Crystal record: Pd2CuAl3 (P-3m1)

The starting structure is a calculated one from the Alexandria database (agm005795624).

Method
r2SCAN: meta-GGA DFT (our DFT code), gave the structure
HSE06: hybrid DFT (our DFT code), relaxed for itself

Computing times, on virtual CPUs of a shared AMD EPYC server
Method | k-points | One run
r2SCAN (our DFT code) | 10×10×7 | 28 s on 1 CPU
r2SCAN-L (VASP) | 10×10×7 | not given
rSCAN (VASP) | 10×10×7 | not given
HSE06 (our DFT code) | 8×8×6 | 40 s on 4 CPUs
One run is the wall time to compute the 6-atom cell from scratch, at fixed geometry with those k-points, plus any analysis of its bands, orbitals and charges, which differs between methods.

The plasma energy is the unscreened one, from the bands' slopes on the Fermi surface, which was sampled on a fine grid of its own, and not on the k-mesh. It is not the plasmon's energy, which is shifted by transitions between bands. Among metals that have been measured, Drude fits to optical data mostly come within 10% of such values for simple and noble metals. They are up to about 40% lower for transition metals and their compounds, and lower still for strongly correlated ones. The mean over directions is a root mean square. The resistivity is only the part that phonons cause in a perfect, ordered crystal, by the Boltzmann equation with harmonic phonons and no thermal expansion. In tests, half of 74 compounds measured 1.1 to 2 times r2SCAN's value, or 1.2 to 2.1 times PBEsol's, in part from their defects. A quarter measured more, carbides often several times as much, and a few about a third less than was computed. The mean over directions is the inverse of the mean conductivity, and is near a polycrystal's value. HSE06 tends to make a metal's bands too wide and its moments too large, so a GGA is often nearer to measurement.

Structure
data_Pd2CuAl3
_symmetry_space_group_name_H-M 'P-3m1'
_symmetry_Int_Tables_number 164
_cell_length_a 4.271
_cell_length_b 4.271
_cell_length_c 5.242
_cell_angle_alpha 90
_cell_angle_beta 90
_cell_angle_gamma 120
loop_
_atom_site_label
_atom_site_fract_x
_atom_site_fract_y
_atom_site_fract_z
Al1 0 0 0.5
Al2 0.6667 0.3333 0.162
Cu1 0 0 0
Pd1 0.3333 0.6667 0.3319

Properties
Property | Method and value
Formation energy (eV/atom) | r2SCAN gives −0.693, HSE06 gives −0.799
Volume per atom (Å³) | r2SCAN gives 13.80, HSE06 gives 13.90
Resistivity from phonons at 300 K (mean over directions), in μΩ cm | r2SCAN gives 7.09
Drude plasma energy (mean over directions), in eV | r2SCAN gives 6.93

It has no band gap in r2SCAN. It has none in HSE06 either. The force field EAM disagrees on the volume per atom, giving 15.49 Å³.

Stability
At 0 K, r2SCAN finds no imaginary vibration in a supercell of 192 atoms.